AgNaSn2I6 (R3)

This crystal was built from KNaSn2Cl6 (R3) by replacing K by Ag, then replacing Cl by I.

How was it computed?
HSE06: hybrid DFT (our DFT code), gave the structure
r2SCAN: meta-GGA DFT (our DFT code), relaxed for itself
SevenNet-0: machine-learned potential, relaxed for itself

Computing times, on virtual CPUs of a shared AMD EPYC server
Method | k-points | One run
HSE06 (our DFT code) | 3×3×3 | 1.7 min on 2 CPUs
r2SCAN (our DFT code) | 5×5×5 | 3 min on 1 CPU
r2SCAN+D3(BJ) (VASP) | 5×5×5 | not given
SCAN+rVV10 (VASP) | 5×5×5 | not given
SevenNet-0 | n/a | under 1 s on 1 CPU
One run is the wall time to compute the 10-atom cell from scratch, at fixed geometry with those k-points, plus any analysis of its bands, orbitals and charges, which differs between methods. Semilocal runs correct the energies, forces and stresses of HSE06 (our DFT code) for a coarse k-mesh, and a single run's time leaves them out.

Spin-orbit coupling is left out of the properties listed below, though the crystal holds I. The formation energy's elemental references include the I2 molecule.

What does the calculation predict?
Band gap (eV): HSE06 gives 2.36, r2SCAN gives 1.76
Formation energy (eV/atom): HSE06 gives −0.729, r2SCAN gives −0.788, SevenNet-0 gives −0.736
Volume per atom (Å³): HSE06 gives 40.50, r2SCAN gives 39.14, SevenNet-0 gives 40.56
Bulk modulus (GPa): SevenNet-0 gives 11
Harmonic-mean electron mass (m_e): r2SCAN gives 0.462
Harmonic-mean hole mass (m_e): r2SCAN gives 0.37

In HSE06 the gap is indirect. The hybrid N12-SX in the program VASP has no result, as it relaxes the crystal to another structure.

What is known of its stability?
At 0 K, HSE06 finds no imaginary vibration at the zone centre.

Where are the atoms?
The crystal is trigonal (R3). Its primitive cell in fractional coordinates:
a, b, c = 8.629, 8.629, 8.629 Å; α, β, γ = 55.33°, 55.33°, 55.33°
Na 0.5227 0.5227 0.5227
I 0.3053 0.9207 0.6401
I 0.9207 0.6401 0.3053
I 0.6401 0.3053 0.9207
I 0.8113 0.1302 0.4118
I 0.1302 0.4118 0.8113
I 0.4118 0.8113 0.1302
Ag 0.0126 0.0126 0.0126
Sn 0.7048 0.7048 0.7048
Sn 0.2005 0.2005 0.2005